Relaxed structures: La3SnSb2

Films of La3SnSb2 were cut with (010) or (100) faces. Each has the bulk's composition, and bare surfaces. Indices refer to the conventional cell of the ordered crystal (Immm). The in-plane lattice was held at the bulk's, and all atoms relaxed.

La3SnSb2 (Immm), relaxed in r2SCAN+SOC (our DFT code):
{"group": "Immm", "cell": {"a": 4.577, "b": 6.556, "c": 14.148}, "sites": [["La", "2a", 0, 0, 0], ["La", "4i", 0, 0, 0.3294], ["Sb", "4j", 0, 0.5, 0.3339], ["Sn", "2d", 0, 0.5, 0]]}

La3SnSb2 (Immm), relaxed in AM05 (SIESTA):
{"group": "Immm", "cell": {"a": 4.504, "b": 6.457, "c": 13.91}, "sites": [["La", "2a", 0, 0, 0], ["La", "4i", 0, 0, 0.3293], ["Sb", "4j", 0, 0.5, 0.3337], ["Sn", "2d", 0, 0.5, 0]]}

The (010) surface of La3SnSb2 (Immm), 9.7 Å film, relaxed in r2SCAN (our DFT code):
18
Lattice="14.1788 0 0 0 4.5693 0 0 0 19.4447" pbc="T T F"
Sn 0 0 6.437
Sb 4.732 0 6.392
Sb 9.447 0 6.392
La 2.458 2.285 6.531
La 7.089 2.285 6.526
La 11.721 2.285 6.531
La 0 0 9.722
La 4.711 0 9.722
La 9.467 0 9.722
Sb 2.378 2.285 9.722
Sn 7.089 2.285 9.722
Sb 11.801 2.285 9.722
La 2.458 2.285 12.913
La 7.089 2.285 12.918
La 11.721 2.285 12.913
Sn 0 0 13.008
Sb 4.732 0 13.053
Sb 9.447 0 13.053

The (010) surface of La3SnSb2 (Immm), 9.7 Å film, relaxed in PBEsol (our DFT code):
18
Lattice="13.9147 0 0 0 4.4916 0 0 0 19.4447" pbc="T T F"
Sb 4.642 0 6.45
Sb 9.273 0 6.45
Sn 0 0 6.492
La 2.402 2.246 6.573
La 6.957 2.246 6.559
La 11.513 2.246 6.573
La 0 0 9.722
La 4.613 0 9.722
La 9.302 0 9.722
Sb 2.332 2.246 9.722
Sn 6.957 2.246 9.722
Sb 11.582 2.246 9.722
La 2.402 2.246 12.872
La 6.957 2.246 12.886
La 11.513 2.246 12.872
Sn 0 0 12.953
Sb 4.642 0 12.995
Sb 9.273 0 12.995

The (010) surface of La3SnSb2 (Immm), 9.7 Å film, relaxed in r2SCAN+SOC (our DFT code):
18
Lattice="14.1527 0 0 0 4.5755 0 0 0 19.4447" pbc="T T F"
Sn 0 0 6.439
Sb 4.721 0 6.392
Sb 9.432 0 6.392
La 2.449 2.288 6.531
La 7.076 2.288 6.53
La 11.703 2.288 6.531
La 0 0 9.722
La 4.706 0 9.722
La 9.447 0 9.722
Sb 2.371 2.288 9.722
Sn 7.076 2.288 9.722
Sb 11.782 2.288 9.722
La 2.449 2.288 12.914
La 7.076 2.288 12.915
La 11.703 2.288 12.914
Sn 0 0 13.006
Sb 4.721 0 13.052
Sb 9.432 0 13.052

The (010) surface of La3SnSb2 (Immm), 9.7 Å film, relaxed in AM05 (SIESTA):
18
Lattice="13.9135 0 0 0 4.5034 0 0 0 19.4447" pbc="T T F"
Sb 4.637 0 6.424
Sb 9.276 0 6.424
Sn 0 0 6.473
La 2.399 2.252 6.576
La 6.957 2.252 6.566
La 11.514 2.252 6.576
La 0 0 9.722
La 4.617 0 9.722
La 9.296 0 9.722
Sb 2.334 2.252 9.722
Sn 6.957 2.252 9.722
Sb 11.58 2.252 9.722
La 2.399 2.252 12.868
La 6.957 2.252 12.879
La 11.514 2.252 12.868
Sn 0 0 12.971
Sb 4.637 0 13.021
Sb 9.276 0 13.021

The (100) surface of La3SnSb2 (Immm), 9.0 Å film, relaxed in r2SCAN (our DFT code):
24
Lattice="6.5557 0 0 0 14.1788 0 0 0 19.7374" pbc="T T F"
Sn 0 7.089 6.185
Sb 0 2.83 6.396
Sb 0 11.349 6.396
La 3.278 2.613 6.589
La 3.278 11.565 6.589
La 3.278 7.089 6.684
La 0 0 8.349
Sn 3.278 0 8.333
Sb 3.278 4.841 8.87
La 0 4.866 8.857
La 0 9.313 8.857
Sb 3.278 9.338 8.87
Sb 0 2.248 10.868
La 3.278 2.223 10.881
Sb 0 11.931 10.868
La 3.278 11.955 10.881
Sn 0 7.089 11.405
La 3.278 7.089 11.389
La 0 0 13.053
La 0 4.476 13.148
La 0 9.703 13.148
Sb 3.278 4.259 13.341
Sb 3.278 9.92 13.341
Sn 3.278 0 13.553

The (100) surface of La3SnSb2 (Immm), 9.0 Å film, relaxed in PBEsol (our DFT code):
24
Lattice="6.4447 0 0 0 13.9147 0 0 0 19.7374" pbc="T T F"
Sn 0 6.957 6.282
Sb 0 2.931 6.461
Sb 0 10.984 6.461
La 3.222 2.713 6.638
La 3.222 11.201 6.638
La 3.222 6.957 6.757
Sn 3.222 0 8.205
La 0 0 8.279
La 0 4.833 8.963
Sb 3.222 4.808 8.977
La 0 9.081 8.963
Sb 3.222 9.107 8.977
Sb 0 2.15 10.76
La 3.222 2.124 10.775
Sb 0 11.765 10.76
La 3.222 11.791 10.775
Sn 0 6.957 11.532
La 3.222 6.957 11.458
La 0 0 12.981
La 0 4.244 13.099
La 0 9.671 13.099
Sb 3.222 4.026 13.277
Sb 3.222 9.888 13.277
Sn 3.222 0 13.455

The (100) surface of La3SnSb2 (Immm), 9.0 Å film, relaxed in r2SCAN+SOC (our DFT code):
24
Lattice="6.5564 0 0 0 14.1527 0 0 0 19.7374" pbc="T T F"
Sn 0 7.076 6.21
Sb 0 2.755 6.399
Sb 0 11.398 6.399
La 3.278 2.57 6.591
La 3.278 11.582 6.591
La 3.278 7.076 6.67
La 0 0 8.384
Sn 3.278 0 8.39
La 0 4.832 8.83
Sb 3.278 4.819 8.845
La 0 9.321 8.83
Sb 3.278 9.333 8.845
La 3.278 2.244 10.907
Sb 0 2.257 10.892
Sb 0 11.896 10.892
La 3.278 11.908 10.907
Sn 0 7.076 11.347
La 3.278 7.076 11.353
La 0 0 13.067
La 0 4.506 13.146
La 0 9.647 13.146
Sb 3.278 4.321 13.338
Sb 3.278 9.831 13.338
Sn 3.278 0 13.527

The (100) surface of La3SnSb2 (Immm), 9.0 Å film, relaxed in AM05 (SIESTA):
24
Lattice="6.4574 0 0 0 13.9135 0 0 0 19.7374" pbc="T T F"
Sn 0 6.957 6.233
Sb 0 2.858 6.405
Sb 0 11.055 6.405
La 3.229 2.653 6.633
La 3.229 11.26 6.633
La 3.229 6.957 6.731
La 0 0 8.317
Sn 3.229 0 8.283
La 0 4.809 8.903
Sb 3.229 4.786 8.948
La 0 9.105 8.903
Sb 3.229 9.128 8.948
La 3.229 2.148 10.835
Sb 0 2.171 10.789
Sb 0 11.742 10.789
La 3.229 11.765 10.835
La 3.229 6.957 11.42
Sn 0 6.957 11.454
La 0 0 13.007
La 0 4.304 13.104
La 0 9.61 13.104
Sb 3.229 4.098 13.333
Sb 3.229 9.815 13.333
Sn 3.229 0 13.505
